Relaxed structures from a DFT study of Ca on Ge's site in Ge (Fd-3m)

They can include metastable forms and reference structures, such as a clean host or a free molecule. Learned potentials proposed many of the starting structures, and made any amorphous part.

A periodic cell (CaGe53), relaxed in r2SCAN with forces of up to 0.11 eV/Å left:
54
Lattice="8.5147 -8.5147 0 8.5147 0 8.5147 0 -8.5147 8.5147" pbc="T T T"
Ge 2.038 -0.694 2.052
Ge 4.919 -3.606 2.19
Ge 7.582 -6.433 2.318
Ge 9.204 -10.599 3.507
Ge 3.485 -5.004 3.592
Ge 6.272 -7.891 3.659
Ge 7.763 -9.289 5.002
Ge 10.621 -6.452 4.961
Ge 2.059 -3.502 4.953
Ge 7.797 -3.541 5.003
Ge 4.976 -0.713 4.986
Ge 4.859 -6.413 5.108
Ge 9.157 -13.458 6.348
Ge 6.346 -10.723 6.417
Ge 12.068 -10.665 6.388
Ge 9.194 -7.852 6.396
Ge 6.39 -4.972 6.417
Ge 3.483 -7.961 6.485
Ge 2.978 -5.565 6.975
Ge 10.631 -9.261 7.811
Ge 13.455 -6.458 7.784
Ge 7.797 -6.417 7.821
Ge 10.616 -3.584 7.797
Ge 5.101 -3.42 7.849
Ge 7.76 -12.112 7.865
Ge 4.953 -9.329 7.875
Ge 8.076 -0.454 7.963
Ca 9.802 -15.34 9.014
Ge 6.319 -13.559 9.244
Ge 9.205 -10.667 9.239
Ge 15.064 -10.491 9.186
Ge 6.37 -7.839 9.236
Ge 12.047 -7.848 9.246
Ge 9.204 -4.983 9.242
Ge 12.209 -13.375 9.252
Ge 3.491 -10.716 9.271
Ge 13.479 -9.278 10.643
Ge 7.787 -3.531 10.636
Ge 10.616 -12.097 10.659
Ge 7.79 -9.247 10.666
Ge 4.962 -6.416 10.672
Ge 10.616 -6.421 10.65
Ge 12.021 -16.406 12.041
Ge 9.172 -13.536 12.083
Ge 14.906 -13.496 12.056
Ge 6.366 -10.677 12.074
Ge 12.048 -10.69 12.072
Ge 9.212 -7.83 12.092
Ge 13.453 -12.127 13.487
Ge 10.607 -9.296 13.495
Ge 7.76 -6.419 13.494
Ge 12.025 -13.541 14.9
Ge 14.937 -16.407 14.95
Ge 9.164 -10.634 14.97

A periodic cell (CaGe53, charge -1, net moment 1 μB), relaxed in r2SCAN with forces of up to 0.22 eV/Å left:
54
Lattice="8.5147 -8.5147 0 8.5147 0 8.5147 0 -8.5147 8.5147" pbc="T T T"
Ca 8.175 -8.861 1.815
Ge 7.87 -6.171 2.066
Ge 2.353 -0.662 2.083
Ge 4.96 -3.552 2.162
Ge 9.412 -10.694 3.603
Ge 6.346 -7.607 3.592
Ge 3.534 -4.981 3.59
Ge 7.852 -9.176 4.923
Ge 10.675 -6.351 4.92
Ge 7.797 -3.536 4.985
Ge 4.98 -0.718 4.988
Ge 4.836 -6.418 5.096
Ge 2.101 -3.686 5.106
Ge 6.429 -10.599 6.327
Ge 12.064 -10.674 6.395
Ge 9.263 -7.765 6.363
Ge 6.353 -4.964 6.392
Ge 9.235 -13.659 6.56
Ge 3.372 -7.782 6.553
Ge 7.98 -0.534 7.643
Ge 7.826 -12.038 7.748
Ge 4.989 -9.199 7.744
Ge 10.659 -9.209 7.787
Ge 7.817 -6.369 7.786
Ge 13.532 -6.353 7.757
Ge 4.859 -3.656 7.849
Ge 10.672 -3.499 7.754
Ge 1.592 -6.919 8.28
Ge 14.902 -10.638 8.964
Ge 11.873 -13.666 9.123
Ge 6.378 -13.392 9.198
Ge 3.637 -10.652 9.191
Ge 9.241 -10.639 9.213
Ge 6.389 -7.789 9.213
Ge 12.096 -7.763 9.184
Ge 9.263 -4.932 9.184
Ge 10.705 -12.057 10.595
Ge 7.822 -9.207 10.622
Ge 13.549 -9.175 10.574
Ge 10.657 -6.37 10.617
Ge 4.968 -6.324 10.592
Ge 7.85 -3.479 10.572
Ge 14.942 -13.424 11.981
Ge 12.122 -10.599 11.984
Ge 12.158 -16.295 12.074
Ge 9.246 -13.386 12.071
Ge 6.401 -10.628 12.059
Ge 9.241 -7.788 12.054
Ge 13.524 -12.021 13.416
Ge 10.715 -9.202 13.436
Ge 7.824 -6.315 13.433
Ge 14.928 -16.298 14.816
Ge 9.242 -10.615 14.814
Ge 12.103 -13.441 14.859

A periodic cell (CaGe53, charge -1, net moment 1 μB), relaxed in r2SCAN:
54
Lattice="8.5147 -8.5147 0 8.5147 0 8.5147 0 -8.5147 8.5147" pbc="T T T"
Ca 8.438 -8.605 0.42
Ge 7.913 -6.338 2.066
Ge 2.192 -0.617 2.079
Ge 5.016 -3.501 2.172
Ge 9.308 -10.595 3.514
Ge 6.44 -7.718 3.51
Ge 3.572 -4.946 3.556
Ge 7.846 -9.184 4.912
Ge 4.959 -6.403 4.973
Ge 10.678 -6.354 4.954
Ge 2.117 -3.561 4.974
Ge 7.865 -3.549 4.997
Ge 4.973 -0.655 5.004
Ge 9.291 -13.511 6.442
Ge 12.06 -10.652 6.39
Ge 6.438 -10.593 6.356
Ge 9.252 -7.78 6.373
Ge 3.519 -7.736 6.441
Ge 6.38 -4.971 6.389
Ge 6.936 -1.585 6.944
Ge 7.836 -12.04 7.771
Ge 4.991 -9.194 7.768
Ge 10.651 -9.213 7.8
Ge 7.818 -6.382 7.8
Ge 4.835 -3.681 7.833
Ge 10.725 -3.536 7.847
Ge 13.504 -6.308 7.852
Ge 1.872 -6.643 7.961
Ge 11.909 -13.633 9.187
Ge 9.241 -10.638 9.236
Ge 6.391 -7.79 9.236
Ge 12.075 -7.784 9.223
Ge 9.246 -4.957 9.223
Ge 6.434 -13.413 9.257
Ge 14.766 -10.778 9.257
Ge 3.618 -10.6 9.25
Ge 10.664 -12.08 10.632
Ge 7.821 -9.209 10.646
Ge 4.949 -6.366 10.632
Ge 13.493 -9.2 10.657
Ge 10.655 -6.376 10.657
Ge 7.828 -3.54 10.655
Ge 12.07 -16.308 12.067
Ge 9.236 -13.483 12.062
Ge 14.911 -13.478 12.056
Ge 6.425 -10.607 12.117
Ge 12.068 -10.634 12.055
Ge 9.235 -7.798 12.09
Ge 13.519 -12.027 13.468
Ge 10.685 -9.207 13.497
Ge 7.825 -6.348 13.496
Ge 14.903 -16.235 14.938
Ge 12.107 -13.447 14.904
Ge 9.315 -10.652 14.934

A periodic cell (CaGe53, charge -1, net moment 1 μB), relaxed in r2SCAN with forces of up to 0.10 eV/Å left:
54
Lattice="8.5147 -8.5147 0 8.5147 0 8.5147 0 -8.5147 8.5147" pbc="T T T"
Ca 9.607 -8.245 1.689
Ge 7.709 -6.261 1.96
Ge 4.876 -3.454 2.123
Ge 2.94 -1.514 2.847
Ge 6.373 -7.697 3.462
Ge 3.51 -4.956 3.548
Ge 9.182 -10.736 3.594
Ge 7.784 -9.154 4.877
Ge 4.93 -6.377 4.947
Ge 10.571 -6.356 4.879
Ge 7.788 -3.505 4.948
Ge 2.073 -3.635 5.059
Ge 5.042 -0.648 5.052
Ge 6.381 -10.603 6.302
Ge 12.055 -10.636 6.365
Ge 9.209 -7.787 6.351
Ge 3.477 -7.731 6.375
Ge 6.353 -4.934 6.354
Ge 9.208 -13.57 6.479
Ge 7.776 -12.028 7.747
Ge 4.968 -9.159 7.7
Ge 13.45 -6.352 7.748
Ge 10.576 -3.552 7.691
Ge 10.628 -9.209 7.769
Ge 7.781 -6.362 7.759
Ge 4.94 -3.531 7.808
Ge 1.893 -6.63 7.942
Ge 8.037 -0.49 7.911
Ge 3.495 -10.599 9.04
Ge 11.972 -13.537 9.085
Ge 14.956 -10.557 9.075
Ge 6.278 -13.372 9.168
Ge 9.206 -10.634 9.196
Ge 6.373 -7.793 9.193
Ge 12.056 -7.786 9.193
Ge 9.217 -4.954 9.19
Ge 10.639 -12.078 10.578
Ge 7.8 -9.201 10.614
Ge 13.513 -9.208 10.574
Ge 10.627 -6.378 10.612
Ge 4.938 -6.346 10.562
Ge 7.771 -3.515 10.559
Ge 14.893 -13.467 12.016
Ge 9.131 -13.447 11.987
Ge 12.053 -10.617 11.979
Ge 12.142 -16.272 12.101
Ge 6.374 -10.595 12.062
Ge 9.215 -7.789 12.057
Ge 13.461 -12.036 13.405
Ge 10.654 -9.222 13.445
Ge 7.786 -6.358 13.459
Ge 12.027 -13.473 14.81
Ge 9.16 -10.574 14.875
Ge 14.983 -16.296 14.98

A periodic cell (CaGe127, charge -1, net moment 1 μB), relaxed in r2SCAN:
128
Lattice="11.353 -11.353 0 11.353 0 11.353 0 -11.353 11.353" pbc="T T T"
Ca 12.492 -11.101 1.619
Ge 10.568 -9.14 2.051
Ge 7.785 -6.368 2.136
Ge 4.939 -3.523 2.099
Ge 2.963 -1.544 2.902
Ge 9.204 -10.575 3.517
Ge 12.017 -13.555 3.609
Ge 6.374 -7.802 3.553
Ge 3.535 -4.963 3.552
Ge 10.615 -12.016 4.945
Ge 13.434 -9.195 4.947
Ge 7.78 -9.22 4.985
Ge 4.952 -6.384 4.968
Ge 10.634 -6.362 4.987
Ge 2.087 -3.621 5.04
Ge 7.797 -3.535 4.966
Ge 5.032 -0.669 5.041
Ge 9.225 -13.476 6.365
Ge 14.9 -13.487 6.382
Ge 6.373 -10.642 6.395
Ge 12.055 -10.637 6.386
Ge 3.54 -7.806 6.395
Ge 9.215 -7.8 6.39
Ge 6.38 -4.965 6.388
Ge 12.047 -16.384 6.464
Ge 10.634 -14.895 7.801
Ge 7.807 -12.065 7.793
Ge 13.48 -12.062 7.796
Ge 4.949 -9.231 7.809
Ge 10.635 -9.219 7.808
Ge 16.314 -9.214 7.801
Ge 7.796 -6.382 7.814
Ge 13.481 -6.389 7.794
Ge 4.96 -3.545 7.812
Ge 10.64 -3.536 7.804
Ge 2.113 -6.444 7.867
Ge 7.856 -0.697 7.866
Ge 9.218 -16.311 9.218
Ge 14.902 -16.332 9.232
Ge 6.388 -13.48 9.214
Ge 12.06 -13.478 9.222
Ge 17.747 -13.487 9.231
Ge 3.497 -10.579 9.243
Ge 9.218 -10.645 9.225
Ge 14.897 -10.643 9.221
Ge 6.373 -7.805 9.227
Ge 12.061 -7.801 9.223
Ge 9.219 -4.959 9.227
Ge 12.091 -19.234 9.301
Ge 10.646 -17.735 10.622
Ge 7.796 -14.903 10.64
Ge 13.476 -14.905 10.638
Ge 10.639 -12.062 10.64
Ge 16.324 -12.057 10.638
Ge 4.968 -12.021 10.582
Ge 7.796 -9.226 10.639
Ge 13.48 -9.221 10.638
Ge 19.153 -9.226 10.623
Ge 10.643 -6.379 10.639
Ge 16.322 -6.379 10.639
Ge 13.436 -3.553 10.577
Ge 4.96 -6.391 10.663
Ge 7.802 -3.548 10.662
Ge 1.967 -9.406 10.79
Ge 10.816 -0.561 10.773
Ge 3.526 -13.467 11.933
Ge 14.844 -19.199 11.979
Ge 9.171 -19.105 12.03
Ge 20.614 -13.432 11.973
Ge 6.385 -16.323 12.064
Ge 12.058 -16.326 12.065
Ge 17.741 -16.328 12.061
Ge 9.214 -13.48 12.062
Ge 14.898 -13.479 12.054
Ge 6.374 -10.645 12.063
Ge 12.058 -10.641 12.064
Ge 17.746 -10.641 12.065
Ge 9.221 -7.805 12.056
Ge 14.9 -7.799 12.059
Ge 12.063 -4.958 12.06
Ge 4.952 -9.192 13.445
Ge 10.61 -3.535 13.443
Ge 13.487 -17.76 13.461
Ge 10.639 -14.898 13.474
Ge 16.32 -14.901 13.471
Ge 7.797 -12.062 13.479
Ge 13.479 -12.063 13.477
Ge 19.183 -12.069 13.46
Ge 10.635 -9.221 13.479
Ge 16.317 -9.223 13.474
Ge 7.807 -6.391 13.487
Ge 13.479 -6.383 13.475
Ge 17.736 -19.167 14.9
Ge 11.998 -19.134 14.874
Ge 9.218 -16.31 14.906
Ge 14.891 -16.324 14.883
Ge 20.585 -16.319 14.898
Ge 6.373 -13.47 14.907
Ge 12.055 -13.48 14.903
Ge 17.743 -13.471 14.882
Ge 9.218 -10.645 14.903
Ge 14.896 -10.638 14.901
Ge 12.06 -7.802 14.9
Ge 14.967 -21.951 14.961
Ge 16.317 -17.735 16.303
Ge 13.481 -14.902 16.313
Ge 19.155 -14.898 16.301
Ge 10.642 -12.056 16.323
Ge 16.319 -12.062 16.312
Ge 7.806 -9.225 16.326
Ge 13.472 -9.224 16.322
Ge 10.641 -6.39 16.325
Ge 14.893 -19.159 17.718
Ge 20.582 -19.166 17.746
Ge 12.059 -16.31 17.748
Ge 17.738 -16.318 17.731
Ge 9.219 -13.476 17.745
Ge 14.893 -13.474 17.736
Ge 17.797 -21.985 17.817
Ge 12.06 -10.643 17.754
Ge 19.156 -17.737 19.149
Ge 16.317 -14.898 19.146
Ge 13.482 -12.064 19.173
Ge 10.642 -9.225 19.182
Ge 20.646 -22.027 20.649
Ge 17.729 -19.153 20.57
Ge 14.897 -16.324 20.565
Ge 11.994 -13.44 20.585

A periodic cell (CaGe53), relaxed in HSE06:
54
Lattice="8.5147 -8.5147 0 8.5147 0 8.5147 0 -8.5147 8.5147" pbc="T T T"
Ca 9.447 -8.015 1.925
Ge 7.514 -6.089 1.991
Ge 4.77 -3.345 2.289
Ge 2.862 -1.441 2.563
Ge 6.352 -7.725 3.458
Ge 9.252 -10.808 3.576
Ge 3.488 -5.001 3.602
Ge 7.852 -9.161 4.825
Ge 10.583 -6.438 4.821
Ge 4.943 -6.402 4.985
Ge 7.818 -3.521 4.991
Ge 2.08 -3.673 5.12
Ge 5.097 -0.659 5.134
Ge 6.416 -10.614 6.229
Ge 9.23 -7.81 6.348
Ge 12.076 -10.659 6.384
Ge 3.45 -7.746 6.405
Ge 6.363 -4.947 6.368
Ge 9.184 -13.602 6.531
Ge 5.041 -9.146 7.644
Ge 10.566 -3.619 7.637
Ge 7.773 -11.997 7.746
Ge 7.801 -6.38 7.743
Ge 13.419 -6.34 7.75
Ge 10.646 -9.223 7.768
Ge 4.959 -3.548 7.83
Ge 1.876 -6.663 8.008
Ge 8.083 -0.465 8.014
Ge 3.52 -10.615 8.868
Ge 11.975 -13.555 9.082
Ge 6.145 -13.231 9.132
Ge 14.973 -10.562 9.076
Ge 9.213 -10.628 9.2
Ge 6.403 -7.805 9.192
Ge 12.053 -7.789 9.197
Ge 9.227 -4.978 9.19
Ge 4.959 -6.362 10.545
Ge 7.783 -3.536 10.544
Ge 10.65 -12.08 10.559
Ge 7.812 -9.208 10.624
Ge 13.508 -9.224 10.555
Ge 10.63 -6.389 10.62
Ge 14.912 -13.488 12.007
Ge 9.153 -13.445 11.976
Ge 12.052 -10.622 11.969
Ge 12.24 -16.357 12.093
Ge 6.424 -10.576 12.124
Ge 9.22 -7.795 12.07
Ge 13.471 -12.047 13.364
Ge 10.658 -9.232 13.444
Ge 7.791 -6.37 13.473
Ge 12.034 -13.511 14.735
Ge 9.17 -10.543 14.915
Ge 15.029 -16.272 15.056

A periodic cell (CaGe53, charge -1, net moment 1 μB), relaxed in HSE06:
54
Lattice="8.5147 -8.5147 0 8.5147 0 8.5147 0 -8.5147 8.5147" pbc="T T T"
Ca 9.652 -8.254 1.702
Ge 7.714 -6.275 1.985
Ge 4.873 -3.453 2.113
Ge 2.97 -1.545 2.923
Ge 6.364 -7.724 3.471
Ge 3.515 -4.955 3.546
Ge 9.169 -10.732 3.608
Ge 7.776 -9.156 4.897
Ge 4.927 -6.386 4.946
Ge 10.576 -6.348 4.9
Ge 7.798 -3.502 4.946
Ge 2.065 -3.643 5.059
Ge 5.056 -0.642 5.059
Ge 6.373 -10.615 6.312
Ge 6.357 -4.938 6.343
Ge 12.059 -10.64 6.359
Ge 9.208 -7.785 6.361
Ge 3.467 -7.733 6.38
Ge 9.2 -13.579 6.482
Ge 4.956 -9.168 7.705
Ge 10.584 -3.538 7.697
Ge 7.778 -12.033 7.752
Ge 10.634 -9.211 7.766
Ge 7.777 -6.359 7.762
Ge 13.46 -6.35 7.751
Ge 4.947 -3.534 7.802
Ge 1.891 -6.626 7.949
Ge 8.043 -0.484 7.936
Ge 11.974 -13.537 9.075
Ge 3.468 -10.571 9.066
Ge 14.957 -10.557 9.069
Ge 6.297 -13.388 9.17
Ge 9.205 -10.628 9.191
Ge 6.369 -7.798 9.191
Ge 12.056 -7.781 9.186
Ge 9.221 -4.95 9.188
Ge 10.643 -12.074 10.563
Ge 7.792 -9.208 10.612
Ge 13.509 -9.211 10.56
Ge 10.633 -6.372 10.608
Ge 4.935 -6.348 10.56
Ge 7.772 -3.512 10.556
Ge 14.893 -13.467 12.012
Ge 9.158 -13.444 11.991
Ge 12.05 -10.616 11.97
Ge 9.215 -7.79 12.043
Ge 12.147 -16.261 12.122
Ge 6.37 -10.602 12.062
Ge 13.46 -12.034 13.396
Ge 10.65 -9.219 13.437
Ge 7.787 -6.365 13.451
Ge 12.039 -13.463 14.822
Ge 9.16 -10.563 14.883
Ge 14.999 -16.294 14.995

A periodic cell (CaGe53, charge -2), relaxed in HSE06:
54
Lattice="8.5147 -8.5147 0 8.5147 0 8.5147 0 -8.5147 8.5147" pbc="T T T"
Ca 9.799 -8.484 1.483
Ge 7.896 -6.478 1.967
Ge 4.956 -3.574 2.063
Ge 3.015 -1.624 3.072
Ge 6.361 -7.698 3.497
Ge 9.128 -10.673 3.617
Ge 3.503 -4.937 3.558
Ge 7.721 -9.16 4.938
Ge 10.545 -6.317 4.941
Ge 7.768 -3.504 4.943
Ge 4.897 -6.393 4.952
Ge 4.971 -0.646 5.028
Ge 2.035 -3.609 5.05
Ge 6.342 -10.624 6.365
Ge 12.027 -10.64 6.4
Ge 9.18 -7.786 6.386
Ge 3.449 -7.729 6.401
Ge 6.326 -4.938 6.361
Ge 9.179 -13.556 6.47
Ge 4.907 -9.189 7.748
Ge 10.569 -3.527 7.735
Ge 7.75 -12.062 7.786
Ge 10.605 -9.211 7.802
Ge 7.745 -6.362 7.789
Ge 13.459 -6.362 7.78
Ge 4.925 -3.543 7.831
Ge 1.865 -6.592 7.933
Ge 7.967 -0.495 7.89
Ge 11.943 -13.53 9.108
Ge 14.923 -10.557 9.099
Ge 6.402 -13.53 9.238
Ge 3.509 -10.653 9.157
Ge 9.177 -10.642 9.22
Ge 6.329 -7.802 9.219
Ge 12.038 -7.783 9.216
Ge 9.191 -4.947 9.214
Ge 10.605 -12.088 10.609
Ge 7.757 -9.219 10.635
Ge 13.495 -9.203 10.602
Ge 4.889 -6.356 10.595
Ge 10.612 -6.369 10.634
Ge 7.749 -3.502 10.589
Ge 9.096 -13.465 12.017
Ge 14.859 -13.466 12.028
Ge 12.026 -10.618 11.999
Ge 12.031 -16.249 12.114
Ge 6.314 -10.625 12.064
Ge 9.187 -7.796 12.062
Ge 13.435 -12.039 13.434
Ge 10.621 -9.226 13.465
Ge 7.754 -6.366 13.461
Ge 12.02 -13.464 14.875
Ge 9.12 -10.584 14.898
Ge 14.927 -16.312 14.964

A periodic cell (CaGe53), relaxed in DD-RSH-CAM:
54
Lattice="8.5147 -8.5147 0 8.5147 0 8.5147 0 -8.5147 8.5147" pbc="T T T"
Ca 9.453 -8.02 1.951
Ge 7.512 -6.087 1.972
Ge 4.771 -3.345 2.284
Ge 2.869 -1.448 2.577
Ge 6.358 -7.723 3.45
Ge 9.25 -10.808 3.576
Ge 3.49 -5.002 3.602
Ge 7.853 -9.158 4.82
Ge 10.579 -6.44 4.816
Ge 4.944 -6.406 4.986
Ge 7.822 -3.522 4.991
Ge 2.075 -3.678 5.124
Ge 5.102 -0.653 5.14
Ge 6.418 -10.611 6.225
Ge 9.23 -7.809 6.349
Ge 12.077 -10.66 6.378
Ge 3.441 -7.738 6.412
Ge 6.362 -4.945 6.369
Ge 9.187 -13.614 6.542
Ge 5.039 -9.143 7.64
Ge 10.563 -3.618 7.633
Ge 7.775 -11.996 7.742
Ge 7.8 -6.379 7.744
Ge 13.418 -6.341 7.745
Ge 10.648 -9.225 7.767
Ge 4.957 -3.546 7.833
Ge 1.859 -6.683 8.029
Ge 8.103 -0.45 8.036
Ge 3.519 -10.615 8.865
Ge 11.967 -13.564 9.069
Ge 6.136 -13.221 9.12
Ge 14.981 -10.554 9.064
Ge 9.214 -10.629 9.2
Ge 6.401 -7.805 9.193
Ge 12.054 -7.79 9.197
Ge 9.227 -4.976 9.19
Ge 4.953 -6.358 10.541
Ge 7.78 -3.53 10.54
Ge 10.653 -12.085 10.555
Ge 7.813 -9.209 10.625
Ge 13.513 -9.227 10.552
Ge 10.631 -6.39 10.62
Ge 9.151 -13.45 11.968
Ge 14.912 -13.489 12.002
Ge 12.051 -10.622 11.966
Ge 12.241 -16.355 12.093
Ge 6.424 -10.577 12.125
Ge 9.22 -7.795 12.072
Ge 13.471 -12.047 13.363
Ge 10.659 -9.232 13.448
Ge 7.79 -6.369 13.474
Ge 12.031 -13.513 14.73
Ge 9.163 -10.535 14.921
Ge 15.041 -16.275 15.068

A periodic cell (CaGe53, charge -1, net moment 1 μB), relaxed in DD-RSH-CAM:
54
Lattice="8.5147 -8.5147 0 8.5147 0 8.5147 0 -8.5147 8.5147" pbc="T T T"
Ca 9.662 -8.264 1.73
Ge 7.723 -6.282 1.959
Ge 4.871 -3.451 2.106
Ge 2.98 -1.555 2.942
Ge 6.371 -7.719 3.461
Ge 3.518 -4.955 3.546
Ge 9.167 -10.731 3.608
Ge 7.775 -9.152 4.893
Ge 4.927 -6.391 4.946
Ge 10.571 -6.347 4.896
Ge 7.802 -3.502 4.945
Ge 2.064 -3.647 5.062
Ge 5.059 -0.64 5.062
Ge 6.372 -10.611 6.31
Ge 6.355 -4.937 6.342
Ge 12.061 -10.641 6.358
Ge 9.208 -7.785 6.361
Ge 3.458 -7.724 6.387
Ge 9.204 -13.587 6.49
Ge 7.779 -12.032 7.747
Ge 4.951 -9.165 7.704
Ge 13.459 -6.352 7.747
Ge 10.581 -3.534 7.696
Ge 10.635 -9.212 7.765
Ge 7.776 -6.358 7.763
Ge 4.946 -3.534 7.806
Ge 1.871 -6.644 7.969
Ge 8.062 -0.466 7.955
Ge 11.965 -13.545 9.063
Ge 3.459 -10.562 9.069
Ge 14.965 -10.549 9.056
Ge 6.294 -13.385 9.163
Ge 9.206 -10.63 9.191
Ge 6.367 -7.799 9.192
Ge 12.057 -7.782 9.186
Ge 9.221 -4.948 9.189
Ge 10.645 -12.079 10.56
Ge 7.792 -9.209 10.613
Ge 13.515 -9.213 10.557
Ge 10.634 -6.373 10.609
Ge 4.929 -6.345 10.555
Ge 7.77 -3.506 10.551
Ge 14.893 -13.467 12.006
Ge 9.153 -13.45 11.981
Ge 12.051 -10.616 11.967
Ge 9.215 -7.791 12.044
Ge 12.146 -16.26 12.122
Ge 6.369 -10.605 12.061
Ge 13.461 -12.034 13.396
Ge 10.651 -9.22 13.441
Ge 7.786 -6.363 13.451
Ge 12.036 -13.463 14.819
Ge 9.153 -10.554 14.889
Ge 15.007 -16.297 15.003

A periodic cell (CaGe53, charge -2), relaxed in DD-RSH-CAM:
54
Lattice="8.5147 -8.5147 0 8.5147 0 8.5147 0 -8.5147 8.5147" pbc="T T T"
Ca 9.811 -8.497 1.499
Ge 7.909 -6.492 1.948
Ge 4.955 -3.574 2.06
Ge 3.025 -1.634 3.084
Ge 6.366 -7.69 3.489
Ge 9.127 -10.671 3.617
Ge 3.505 -4.936 3.559
Ge 7.719 -9.154 4.934
Ge 10.539 -6.315 4.937
Ge 7.771 -3.503 4.942
Ge 4.896 -6.397 4.951
Ge 4.971 -0.645 5.029
Ge 2.035 -3.611 5.053
Ge 6.342 -10.621 6.364
Ge 12.03 -10.643 6.403
Ge 9.181 -7.786 6.387
Ge 3.44 -7.722 6.407
Ge 6.324 -4.937 6.358
Ge 9.18 -13.562 6.476
Ge 4.904 -9.184 7.746
Ge 10.565 -3.524 7.733
Ge 7.75 -12.061 7.785
Ge 10.607 -9.212 7.804
Ge 7.744 -6.361 7.788
Ge 13.458 -6.361 7.779
Ge 4.927 -3.544 7.837
Ge 1.847 -6.608 7.948
Ge 7.982 -0.474 7.905
Ge 11.933 -13.538 9.098
Ge 14.931 -10.547 9.088
Ge 6.406 -13.534 9.238
Ge 3.502 -10.647 9.158
Ge 9.178 -10.643 9.221
Ge 6.329 -7.801 9.22
Ge 12.04 -7.784 9.218
Ge 9.191 -4.947 9.215
Ge 10.607 -12.093 10.607
Ge 7.757 -9.22 10.636
Ge 13.502 -9.204 10.6
Ge 4.882 -6.355 10.589
Ge 10.613 -6.37 10.635
Ge 7.747 -3.496 10.583
Ge 9.089 -13.47 12.008
Ge 14.859 -13.466 12.022
Ge 12.026 -10.617 11.996
Ge 12.026 -16.249 12.112
Ge 6.312 -10.625 12.065
Ge 9.189 -7.798 12.064
Ge 13.435 -12.038 13.432
Ge 10.623 -9.227 13.47
Ge 7.753 -6.365 13.46
Ge 12.017 -13.464 14.874
Ge 9.113 -10.575 14.905
Ge 14.931 -16.313 14.969
